Computed properties of ZrTi3Co2Ni2Ge4 (Pm)

This crystal was built from ZrCoGe (Pnma) by making a 1 + 1 superlattice of Co and Ni (010) planes, then replacing 75% of the Zr by Ti in an ordered pattern.

Method
Structure relaxed by r2SCAN in our DFT code. Relaxed separately: the hybrid HSE06 (our DFT code) and PBEsol (our DFT code).

Computing times, on virtual CPUs of a shared AMD EPYC server
Method | k-points | One run
r2SCAN (our DFT code) | 9×5×5 | 3.2 min on 1 CPU
r2SCAN (VASP) | 9×5×5 | not given
PBEsol (our DFT code) | 9×5×5 | 2 min on 1 CPU
r2SCAN+rVV10 (our DFT code) | 9×5×5 | 2.7 min on 1 CPU
HSE06 (our DFT code) | 9×5×5 | 1.9 min on 12 CPUs
HISS (our DFT code) | 9×5×5 | 1.8 min on 16 CPUs
One run is the wall time to compute the 12-atom cell from scratch, at fixed geometry with those k-points, plus any analysis of its bands, orbitals and charges, which differs between methods.

The properties listed below are for a state with no moment on Co or Ni. HSE06 tends to make a metal's bands too wide and its moments too large, so a GGA is often nearer to measurement. The density of states is a broadened average over interpolated bands, and can be 20% or more from the value at the Fermi level itself.

Structure
data_ZrTi3Co2Ni2Ge4
_symmetry_space_group_name_H-M 'Pm'
_symmetry_Int_Tables_number 6
_cell_length_a 6.322
_cell_length_b 3.771
_cell_length_c 7.1
_cell_angle_alpha 90
_cell_angle_beta 90.31
_cell_angle_gamma 90
loop_
_atom_site_label
_atom_site_fract_x
_atom_site_fract_y
_atom_site_fract_z
Ni1 0.1378 0 0.5651
Co1 0.8615 0.5 0.4398
Co2 0.3659 0.5 0.0583
Ni2 0.6389 0 0.9339
Ge1 0.2595 0 0.8869
Ge2 0.7467 0.5 0.1098
Ge3 0.2256 0.5 0.3847
Ge4 0.7648 0 0.6212
Zr1 0.5195 0 0.3071
Ti1 0.4778 0.5 0.6952
Ti2 0.9824 0.5 0.8073
Ti3 0.0196 0 0.1907

Properties
Formation energy (eV/atom): r2SCAN gives −0.642, HSE06 gives −0.596, PBEsol gives −0.727
Volume per atom (Å³): r2SCAN gives 14.10, HSE06 gives 13.98, PBEsol gives 13.87
Density of states within 0.4 eV of E_F (states/eV per atom): r2SCAN gives 0.69, HSE06 gives 0.44, PBEsol gives 0.74

It has no band gap in r2SCAN, and the states at the Fermi level are mainly Ti d and Co d. It has none in HSE06 or HISS either.

Stability
At 0 K, the machine-learned potential PET-OMat-S finds no imaginary vibration in a supercell of 48 atoms. Its r2SCAN energy of mixing from Zr2CoNiGe2 and Ti2CoNiGe2 in the Pmc21 structure is +12 meV/atom.